Relaxed structures: Mg2IrAl3

Films of Mg2IrAl3 with (10-10) faces were cut to different thicknesses. Each has the bulk's composition, and bare surfaces. Indices refer to the conventional cell of the ordered crystal (P63/mmc). The in-plane lattice was held at the bulk's, and all atoms relaxed.

Mg2IrAl3 (P63/mmc), relaxed in r2SCAN+D3(BJ)-ATM:
{"group": "P6_3/mmc", "cell": {"a": 5.202, "c": 8.412}, "sites": [["Al", "6h", 0.1649, 0.3298, 0.75], ["Ir", "2a", 0, 0, 0], ["Mg", "4f", "1/3", "2/3", 0.0563]]}

The (10-10) surface of Mg2IrAl3 (P63/mmc), 4.5 Å film, relaxed in r2SCAN:
12
Lattice="5.2247 0 0 0 8.4367 0 0 0 16.0171" pbc="T T F"
Al 2.612 2.109 6.47
Mg 0 0.482 6.647
Mg 0 3.736 6.647
Al 1.308 6.327 7.213
Al 3.916 6.327 7.213
Ir 2.612 0 8.009
Ir 2.612 4.218 8.009
Al 1.308 2.109 8.804
Al 3.916 2.109 8.804
Mg 0 4.701 9.37
Mg 0 7.954 9.37
Al 2.612 6.327 9.547

The (10-10) surface of Mg2IrAl3 (P63/mmc), 4.5 Å film, relaxed in PBEsol:
12
Lattice="5.2257 0 0 0 8.4167 0 0 0 16.0171" pbc="T T F"
Al 2.613 2.104 6.463
Mg 0 0.483 6.639
Mg 0 3.725 6.639
Al 1.306 6.313 7.202
Al 3.92 6.313 7.202
Ir 2.613 0 8.009
Ir 2.613 4.208 8.009
Al 1.306 2.104 8.815
Al 3.92 2.104 8.815
Mg 0 4.691 9.378
Mg 0 7.934 9.378
Al 2.613 6.313 9.554

The (10-10) surface of Mg2IrAl3 (P63/mmc), 4.5 Å film, relaxed in r2SCAN+D3(BJ)-ATM:
12
Lattice="5.2025 0 0 0 8.4122 0 0 0 16.0171" pbc="T T F"
Al 2.601 2.103 6.471
Mg 0 0.482 6.647
Mg 0 3.724 6.647
Al 1.302 6.309 7.206
Al 3.9 6.309 7.206
Ir 2.601 0 8.009
Ir 2.601 4.206 8.009
Al 1.302 2.103 8.811
Al 3.9 2.103 8.811
Mg 0 4.688 9.37
Mg 0 7.93 9.37
Al 2.601 6.309 9.546

The (10-10) surface of Mg2IrAl3 (P63/mmc), 9.1 Å film, relaxed in r2SCAN:
24
Lattice="5.2247 0 0 0 8.4367 0 0 0 20.5426" pbc="T T F"
Al 2.612 2.109 6.426
Mg 0 0.471 6.725
Mg 0 3.748 6.725
Al 1.304 6.327 7.234
Al 3.921 6.327 7.234
Ir 2.612 4.233 8.009
Ir 2.612 8.422 8.009
Al 1.327 2.109 8.747
Al 3.897 2.109 8.747
Al 2.612 6.327 9.488
Mg 0 4.708 9.583
Mg 0 7.947 9.583
Mg 2.612 0.49 10.959
Mg 2.612 3.729 10.959
Al 0 2.109 11.055
Al 1.285 6.327 11.796
Al 3.94 6.327 11.796
Ir 0 0.015 12.533
Ir 0 4.203 12.533
Al 1.308 2.109 13.309
Al 3.916 2.109 13.309
Mg 2.612 4.689 13.817
Mg 2.612 7.966 13.817
Al 0 6.327 14.117

The (10-10) surface of Mg2IrAl3 (P63/mmc), 9.1 Å film, relaxed in PBEsol:
24
Lattice="5.2257 0 0 0 8.4167 0 0 0 20.5426" pbc="T T F"
Al 2.613 2.104 6.415
Mg 0 0.471 6.716
Mg 0 3.737 6.716
Al 1.302 6.313 7.224
Al 3.924 6.313 7.224
Ir 2.613 4.222 8.016
Ir 2.613 8.403 8.016
Al 1.325 2.104 8.748
Al 3.901 2.104 8.748
Al 2.613 6.313 9.49
Mg 0 4.699 9.582
Mg 0 7.926 9.582
Mg 2.613 0.491 10.961
Mg 2.613 3.718 10.961
Al 0 2.104 11.053
Al 1.288 6.313 11.794
Al 3.938 6.313 11.794
Ir 0 0.014 12.527
Ir 0 4.194 12.527
Al 1.311 2.104 13.318
Al 3.915 2.104 13.318
Mg 2.613 4.68 13.827
Mg 2.613 7.945 13.827
Al 0 6.313 14.127

The (10-10) surface of Mg2IrAl3 (P63/mmc), 9.1 Å film, relaxed in r2SCAN+D3(BJ)-ATM:
24
Lattice="5.2025 0 0 0 8.4122 0 0 0 20.5426" pbc="T T F"
Al 2.601 2.103 6.432
Mg 0 0.471 6.731
Mg 0 3.735 6.731
Al 1.297 6.309 7.239
Al 3.906 6.309 7.239
Ir 2.601 4.221 8.017
Ir 2.601 8.398 8.017
Al 1.321 2.103 8.754
Al 3.882 2.103 8.754
Al 2.601 6.309 9.491
Mg 0 4.694 9.583
Mg 0 7.924 9.583
Mg 2.601 0.488 10.96
Mg 2.601 3.718 10.96
Al 0 2.103 11.052
Al 1.28 6.309 11.788
Al 3.922 6.309 11.788
Ir 0 0.014 12.525
Ir 0 4.192 12.525
Al 1.304 2.103 13.304
Al 3.898 2.103 13.304
Mg 2.601 4.678 13.812
Mg 2.601 7.941 13.812
Al 0 6.309 14.111

The (10-10) surface of Mg2IrAl3 (P63/mmc), 13.6 Å film, relaxed in r2SCAN:
36
Lattice="5.2247 0 0 0 8.4367 0 0 0 25.0682" pbc="T T F"
Al 2.612 2.109 6.455
Mg 0 0.479 6.731
Mg 0 3.739 6.731
Al 1.304 6.327 7.225
Al 3.921 6.327 7.225
Ir 2.612 4.237 7.981
Ir 2.612 8.418 7.981
Al 1.336 2.109 8.771
Al 3.888 2.109 8.771
Al 2.612 6.327 9.479
Mg 0 4.705 9.579
Mg 0 7.95 9.579
Mg 2.612 0.492 11.024
Al 0 2.109 11.035
Mg 2.612 3.726 11.024
Al 1.3 6.327 11.798
Al 3.924 6.327 11.798
Ir 0 0 12.534
Ir 0 4.218 12.534
Al 1.3 2.109 13.27
Al 3.924 2.109 13.27
Mg 2.612 4.711 14.045
Al 0 6.327 14.033
Mg 2.612 7.944 14.045
Mg 0 0.486 15.489
Mg 0 3.732 15.489
Al 2.612 2.109 15.589
Al 1.336 6.327 16.297
Al 3.888 6.327 16.297
Ir 2.612 0.018 17.087
Ir 2.612 4.2 17.087
Al 1.304 2.109 17.843
Al 3.921 2.109 17.843
Mg 0 4.697 18.337
Mg 0 7.958 18.337
Al 2.612 6.327 18.614

The (10-10) surface of Mg2IrAl3 (P63/mmc), 13.6 Å film, relaxed in PBEsol:
36
Lattice="5.2257 0 0 0 8.4167 0 0 0 25.0682" pbc="T T F"
Al 2.613 2.104 6.442
Mg 0 0.478 6.722
Mg 0 3.73 6.722
Al 1.303 6.313 7.216
Al 3.923 6.313 7.216
Ir 2.613 4.225 7.988
Ir 2.613 8.4 7.988
Al 1.334 2.104 8.77
Al 3.892 2.104 8.77
Al 2.613 6.313 9.479
Mg 0 4.695 9.577
Mg 0 7.93 9.577
Mg 2.613 0.492 11.023
Al 0 2.104 11.031
Mg 2.613 3.716 11.023
Al 1.303 6.313 11.795
Al 3.923 6.313 11.795
Ir 0 0 12.534
Ir 0 4.208 12.534
Al 1.303 2.104 13.273
Al 3.923 2.104 13.273
Mg 2.613 4.7 14.045
Al 0 6.313 14.037
Mg 2.613 7.925 14.045
Mg 0 0.487 15.491
Mg 0 3.722 15.491
Al 2.613 2.104 15.589
Al 1.334 6.313 16.299
Al 3.892 6.313 16.299
Ir 2.613 0.017 17.08
Ir 2.613 4.192 17.08
Al 1.303 2.104 17.852
Al 3.923 2.104 17.852
Mg 0 4.687 18.347
Mg 0 7.938 18.347
Al 2.613 6.313 18.626

The (10-10) surface of Mg2IrAl3 (P63/mmc), 13.6 Å film, relaxed in r2SCAN+D3(BJ)-ATM:
36
Lattice="5.2025 0 0 0 8.4122 0 0 0 25.0682" pbc="T T F"
Al 2.601 2.103 6.469
Mg 0 0.479 6.746
Mg 0 3.727 6.746
Al 1.297 6.309 7.241
Al 3.905 6.309 7.241
Ir 2.601 4.224 8
Ir 2.601 8.395 8
Al 1.33 2.103 8.786
Al 3.873 2.103 8.786
Al 2.601 6.309 9.491
Mg 0 4.691 9.588
Mg 0 7.927 9.588
Mg 2.601 0.491 11.03
Al 0 2.103 11.04
Mg 2.601 3.716 11.03
Al 1.296 6.309 11.799
Al 3.906 6.309 11.799
Ir 0 0 12.534
Ir 0 4.206 12.534
Al 1.296 2.103 13.269
Al 3.906 2.103 13.269
Mg 2.601 4.697 14.038
Al 0 6.309 14.028
Mg 2.601 7.922 14.038
Mg 0 0.485 15.48
Mg 0 3.721 15.48
Al 2.601 2.103 15.577
Al 1.33 6.309 16.282
Al 3.873 6.309 16.282
Ir 2.601 0.018 17.068
Ir 2.601 4.188 17.068
Al 1.297 2.103 17.828
Al 3.905 2.103 17.828
Mg 0 4.685 18.322
Mg 0 7.933 18.322
Al 2.601 6.309 18.599
